Relaxed structures: Bi2S3

One point defect at a time was put into Bi2S3: S vacancy (4-fold site); S vacancy (5-fold site); Bi vacancy (site 3 of 3). The perfect cell has 30 atoms. Its lattice was held, and the atoms relaxed.

Bi2S3 (P-1), relaxed in r2SCAN+D4:
{"group": "P-1", "cell": {"a": 4.032, "b": 8.928, "c": 11.23, "alpha": 84.95, "beta": 89.98, "gamma": 76.96}, "sites": [["Bi", "2i", 0.1507, 0.6985, 0.467], ["Bi", "2i", 0.1632, 0.6728, 0.0782], ["Bi", "2i", 0.4803, 0.0394, 0.2023], ["S", "1a", 0, 0, 0], ["S", "2i", 0.0324, 0.9354, 0.6461], ["S", "2i", 0.2949, 0.4105, 0.3919], ["S", "2i", 0.3229, 0.3535, 0.0858], ["S", "2i", 0.3639, 0.2724, 0.7448]]}

A neutral S vacancy (4-fold site) in Bi2S3 (P-1), 30-atom cell, relaxed in r2SCAN:
29
Lattice="0.0018 -8.1056 -0.0009 8.7409 -2.0283 0.0043 -1.012 -4.0513 11.2564" pbc="T T T"
S 0.112 -4.031 0.033
Bi 3.409 -8.017 0.949
S 5.613 -4.132 0.932
Bi 2.695 -3.931 0.953
Bi 8.211 -4.031 2.186
Bi 8.186 -8.079 2.298
S 1.984 -6.035 2.895
S 2.136 -2.092 2.889
S 7.789 -10.136 3.936
S 7.779 -6.04 3.923
S 4.705 -8.081 4.375
S 4.713 -4.069 4.401
Bi 2.095 -4.019 5.172
Bi 2.1 -8.083 5.319
Bi 5.506 -10.151 5.913
Bi 5.516 -6.088 6.036
S 2.95 -10.118 6.811
S 2.941 -6.075 6.834
S -0.128 -8.064 7.266
S -0.124 -4.041 7.261
S 5.613 -12.166 8.334
S 5.647 -8.06 8.444
Bi -0.527 -10.127 8.918
Bi -0.406 -6.023 9.039
S 2.187 -10.275 10.332
Bi 5.088 -6.257 10.28
S 2.184 -5.947 10.446
Bi 4.78 -10.359 10.598
S 7.624 -6.086 11.155

A neutral S vacancy (4-fold site) in Bi2S3 (P-1), 30-atom cell, relaxed in PBEsol:
29
Lattice="-0.0022 -8.0355 -0.0018 8.6409 -2.0065 -0.0237 -1.0383 -4.0155 11.0727" pbc="T T T"
S 0.058 -4.021 0
S 5.533 -4.054 0.933
Bi 2.725 -3.949 0.911
Bi 3.34 -7.987 0.992
Bi 8.138 -3.982 2.122
Bi 8.054 -8.02 2.17
S 1.979 -6.011 2.811
S 2.151 -2.03 2.833
S 7.717 -10.043 3.874
S 7.713 -5.993 3.855
S 4.64 -8.01 4.236
S 4.655 -4.026 4.286
Bi 2.044 -3.998 5.105
Bi 2.039 -8.02 5.175
Bi 5.434 -10.054 5.842
Bi 5.453 -6.038 5.893
S 2.876 -10.031 6.726
S 2.878 -6.023 6.732
S -0.19 -8.002 7.122
S -0.193 -4.016 7.109
S 5.486 -12.03 8.189
S 5.486 -8.014 8.295
Bi -0.52 -10.048 8.821
Bi -0.476 -5.988 8.895
Bi 4.939 -6.107 10.125
S 2.119 -10.175 10.168
S 2.117 -5.9 10.224
Bi 4.764 -10.228 10.346
S 7.541 -6.011 10.986

A neutral S vacancy (4-fold site) in Bi2S3 (P-1), 30-atom cell, relaxed in r2SCAN+D4:
29
Lattice="-0.001 -8.064 -0.0013 8.698 -2.0149 0 -1.0139 -4.0304 11.1838" pbc="T T T"
S 0.098 -4.019 0.022
S 5.577 -4.095 0.944
Bi 2.701 -3.927 0.943
Bi 3.388 -7.988 0.952
Bi 8.176 -4.002 2.169
Bi 8.119 -8.039 2.26
S 1.964 -6.014 2.861
S 2.138 -2.068 2.867
S 7.749 -10.082 3.916
S 7.741 -6.006 3.903
S 4.681 -8.037 4.32
S 4.687 -4.045 4.36
Bi 2.072 -4.002 5.156
Bi 2.076 -8.042 5.272
Bi 5.479 -10.096 5.88
Bi 5.496 -6.058 5.976
S 2.925 -10.063 6.781
S 2.922 -6.045 6.798
S -0.139 -8.023 7.21
S -0.135 -4.023 7.205
S 5.571 -12.09 8.285
S 5.593 -8.022 8.393
Bi -0.517 -10.075 8.876
Bi -0.418 -5.998 8.982
Bi 5.041 -6.199 10.222
S 2.174 -10.22 10.258
S 2.169 -5.922 10.355
Bi 4.774 -10.3 10.516
S 7.597 -6.043 11.095

A neutral S vacancy (5-fold site) in Bi2S3 (P-1), 30-atom cell, relaxed in r2SCAN:
29
Lattice="0.0018 -8.1056 -0.0009 8.7409 -2.0283 0.0043 -1.012 -4.0513 11.2564" pbc="T T T"
S 8.728 -10.141 0.078
Bi 2.903 -4.081 0.827
Bi 2.826 -8.105 0.859
S 5.574 -4.02 0.931
S 5.565 -8.218 0.955
Bi 8.214 -8.151 2.272
Bi 8.252 -4.016 2.317
S 2.118 -6.071 2.914
S 2.109 -2.006 2.919
S 7.84 -10.116 4.003
S 7.823 -6.091 3.989
S 4.771 -8.112 4.401
S 4.746 -4.028 4.429
Bi 2.209 -8.094 5.192
Bi 2.055 -4.081 5.395
Bi 5.609 -6.049 5.862
Bi 5.575 -10.216 6.042
S 3.022 -6.102 6.843
S 2.982 -10.113 6.854
S -0.14 -8.113 7.329
S -0.155 -4.122 7.298
S 5.624 -12.075 8.379
Bi -0.437 -10.185 8.963
Bi -0.702 -6.213 9.093
Bi 5.18 -9.921 10.14
S 2.158 -10.101 10.31
S 2.136 -6.071 10.287
Bi 4.89 -6.015 10.455
S 7.641 -10.126 11.201

A neutral S vacancy (5-fold site) in Bi2S3 (P-1), 30-atom cell, relaxed in PBEsol:
29
Lattice="-0.0022 -8.0355 -0.0018 8.6409 -2.0065 -0.0237 -1.0383 -4.0155 11.0727" pbc="T T T"
S 8.628 -10.035 0.007
S 8.586 -6.04 -0.026
S 5.539 -8.083 0.835
Bi 2.819 -8.048 0.855
Bi 2.793 -4.03 0.853
S 5.517 -4 0.926
Bi 8.104 -8.056 2.193
Bi 8.134 -4.002 2.214
S 2.115 -6.001 2.875
S 2.121 -2.025 2.878
S 7.75 -10.045 3.936
S 7.751 -6.025 3.925
S 4.695 -8.034 4.282
S 4.683 -3.997 4.309
Bi 2.132 -8.026 5.164
Bi 2.053 -4.03 5.213
Bi 5.522 -5.991 5.826
Bi 5.523 -10.074 5.893
S 2.923 -10.027 6.774
S 2.956 -6.041 6.775
S -0.203 -8.004 7.164
S -0.218 -4.082 7.161
S 5.495 -12.017 8.213
Bi -0.487 -10.065 8.831
Bi -0.706 -6.07 8.95
Bi 4.965 -9.895 10.034
S 2.113 -10.029 10.115
S 2.055 -6.018 10.081
Bi 4.836 -6.048 10.148

A neutral S vacancy (5-fold site) in Bi2S3 (P-1), 30-atom cell, relaxed in r2SCAN+D4:
29
Lattice="-0.001 -8.064 -0.0013 8.698 -2.0149 0 -1.0139 -4.0304 11.1838" pbc="T T T"
S 8.686 -10.084 0.058
Bi 2.866 -4.057 0.836
S 5.544 -8.175 0.932
Bi 2.817 -8.067 0.857
S 5.541 -4.002 0.937
Bi 8.164 -8.099 2.243
Bi 8.198 -4.002 2.288
S 2.113 -6.027 2.895
S 2.104 -2.011 2.904
S 7.796 -10.064 3.979
S 7.783 -6.056 3.966
S 4.74 -8.066 4.356
S 4.728 -4.007 4.391
Bi 2.181 -8.053 5.189
Bi 2.056 -4.054 5.339
Bi 5.579 -6.019 5.845
Bi 5.562 -10.139 5.986
S 2.966 -10.057 6.827
S 3.003 -6.07 6.821
S -0.159 -4.101 7.245
S -0.144 -8.065 7.267
S 5.582 -12.024 8.322
Bi -0.44 -10.13 8.914
Bi -0.701 -6.159 9.027
Bi 5.116 -9.873 10.078
S 2.146 -10.056 10.232
S 2.111 -6.032 10.203
Bi 4.859 -5.997 10.352
S 7.596 -10.077 11.138

A neutral Bi vacancy (site 3 of 3) in Bi2S3 (P-1), 30-atom cell, spin-polarized, relaxed in r2SCAN:
29
Lattice="0.0018 -8.1056 -0.0009 8.7409 -2.0283 0.0043 -1.012 -4.0513 11.2564" pbc="T T T"
Bi 2.672 -4.108 0.795
Bi 2.829 -8.041 0.874
S 5.576 -8.177 1.013
S 5.602 -4.097 0.999
S 2.241 -6.194 2.767
S 1.85 -1.964 2.799
Bi 7.946 -3.704 2.999
S 7.823 -5.928 4.001
S 4.991 -8.197 4.429
S 4.839 -3.931 4.406
Bi 2.437 -7.951 4.901
S 8.026 -9.859 5.121
Bi 2.179 -4.056 5.125
Bi 5.696 -6.009 5.919
Bi 5.319 -10.139 6.29
S 3.001 -6.04 6.691
S 2.75 -10.163 6.76
S 0.018 -8.192 6.999
S -0.182 -4.166 7.081
S 5.612 -12.253 8.388
S 5.588 -8.126 8.403
Bi -0.526 -10.352 8.942
Bi -0.535 -6.08 8.956
S 2.133 -6.203 10.224
S 2.188 -10.116 10.276
Bi 4.851 -6.121 10.426
Bi 5.011 -10.183 10.545
S -0.937 -8.139 10.9
S 7.75 -6.183 10.857

A neutral Bi vacancy (site 3 of 3) in Bi2S3 (P-1), 30-atom cell, spin-polarized, relaxed in PBEsol:
29
Lattice="-0.0022 -8.0355 -0.0018 8.6409 -2.0065 -0.0237 -1.0383 -4.0155 11.0727" pbc="T T T"
Bi 2.799 -7.993 0.845
Bi 2.643 -4.085 0.851
S 5.556 -8.072 0.996
S 5.556 -4.083 0.979
S 2.123 -6.057 2.733
S 1.789 -1.951 2.734
Bi 7.722 -3.702 2.949
S 7.773 -5.934 3.982
S 4.899 -8.135 4.284
S 4.822 -3.915 4.274
Bi 2.355 -7.938 4.855
Bi 2.097 -4.054 4.934
S 7.896 -9.751 5.007
Bi 5.579 -6.005 5.87
Bi 5.243 -10.06 6.138
S 2.668 -10.064 6.628
S 2.923 -5.987 6.602
S 0.02 -8.102 6.91
S -0.2 -4.121 6.891
S 5.503 -12.151 8.217
S 5.495 -8.011 8.21
Bi -0.51 -10.239 8.811
Bi -0.512 -5.998 8.803
S 2.124 -10.02 10.072
S 2.082 -6.053 10.066
Bi 4.806 -6.046 10.233
Bi 4.926 -10.105 10.301
S -0.942 -8.09 10.69
S -0.996 -4.101 10.739

A neutral Bi vacancy (site 3 of 3) in Bi2S3 (P-1), 30-atom cell, spin-polarized, relaxed in r2SCAN+D4:
29
Lattice="-0.001 -8.064 -0.0013 8.698 -2.0149 0 -1.0139 -4.0304 11.1838" pbc="T T T"
Bi 2.634 -4.083 0.831
Bi 2.818 -8.015 0.876
S 5.586 -8.147 1.025
S 5.623 -4.075 1.002
S 2.159 -6.149 2.748
S 1.782 -1.951 2.756
Bi 7.809 -3.659 2.952
S 7.746 -5.921 3.885
S 4.939 -8.169 4.365
S 4.801 -3.904 4.35
Bi 2.394 -7.915 4.878
S 7.964 -9.754 5.119
Bi 2.102 -4.046 5.104
Bi 5.692 -5.987 5.82
Bi 5.274 -10.092 6.244
S 2.988 -6.009 6.648
S 2.706 -10.108 6.728
S 0.032 -8.129 6.976
S -0.176 -4.149 7.024
S 5.603 -12.183 8.329
S 5.573 -8.09 8.341
Bi -0.49 -10.29 8.902
Bi -0.507 -6.05 8.9
S 2.206 -10.06 10.215
S 2.142 -6.156 10.16
Bi 4.845 -6.084 10.351
Bi 4.994 -10.148 10.479
S -0.955 -4.12 10.808
S -0.901 -8.12 10.856
